Crystal record: Dy2PrFe6Ni3 (R-3m)

The starting structure is that of PrNi3 (R-3m), with the Pr on one of its sites replaced by Dy, and the Ni on one of its sites replaced by Fe.

Method
VASP relaxed the atoms and the lattice in PBE, with PBE PAW potentials (Fe_pv, Ni_pv, Pr_3, Dy_3), a 520 eV cutoff, Gaussian smearing of 0.1 eV and 6×6×6 k-points along the computed cell's own vectors. The spins are collinear and spin–orbit coupling is left out, so no moment has an orbital part. An atom's moment is the part within a sphere round it, so the atoms' moments needn't add up to the cell's. In a test, such moments on V to Ni lay typically 0.2 to 0.4 μB from measured ordered moments. In a test, a search of spin orders like the one below ended with antiparallel spins for three in four known antiferromagnets, and with parallel ones for seven in eight ferromagnets.

Computing times, on virtual CPUs of a shared server
Method | k-points | Work | Runs | Total CPU time
PBE (VASP) | 6×6×6 | 1 cell of 12 atoms, relaxed | 7 | 12 h
A total includes any relaxation, mostly from another method's geometry, and further runs for band edges, spin states, other properties or references, whose cells and meshes can differ.

The 4f electrons of Pr are frozen in the core, as in Pr³⁺, so no computed moment includes theirs. By Hund's rules the free ion has 3.2 μB, from spin and orbit together, and a crystal's field can lower that. The 4f electrons of Dy are frozen in the core, as in Dy³⁺, so no computed moment includes theirs. By Hund's rules the free ion has 10 μB, from spin and orbit together, and a crystal's field can lower that. The PBE formation energy is against the pure elements, each relaxed by the same method, and has no fitted corrections. In a test on known compounds, such values lay typically 0.05 eV per atom from measured enthalpies, and over 0.18 in one case of ten. It doesn't show whether the crystal is stable against other compounds.

Structure
The crystal is trigonal, R-3m (No. 166, hexagonal axes), with a = 5.055 Å, c = 25.046 Å. These and the sites are of the conventional cell, and the computed one has 12 atoms.

Element | Site | Position | Spin moment in PBE, without the 4f electrons of Pr and Dy (μB)
Fe | 18h | 0.5010, 0.0021, 0.0825 | 2.31
Ni | 6c | 0, 0, 0.3332 | 0.49
Ni | 3b | 0, 0, 1/2 | 0.53
Pr | 3a | 0, 0, 0 | −0.23
Dy | 6c | 0, 0, 0.1421 | −0.48

Results
Net spin moment of the 12-atom cell, without the 4f electrons of Pr and Dy: PBE gives 13.65 μB
Formation energy: PBE gives −0.112 eV/atom
Volume: PBE gives 15.39 Å³ per atom

In PBE the state given has antiparallel spins that don't cancel, and no gap or one of under 0.1 eV. Its spins started with sizes of 3 μB on Fe and 1.5 μB on Ni. The crystal was first relaxed from a start with parallel spins, and two other patterns of signs were then tried at that geometry. The first state is the one given. The nearest other had antiparallel spins that cancel, and lay 19 meV per atom of Fe or Ni above it. An order that wasn't tried may lie lower. The relaxation kept the symmetry of the atoms and their starting spins. Any distortions of under 0.02 Å were then averaged out.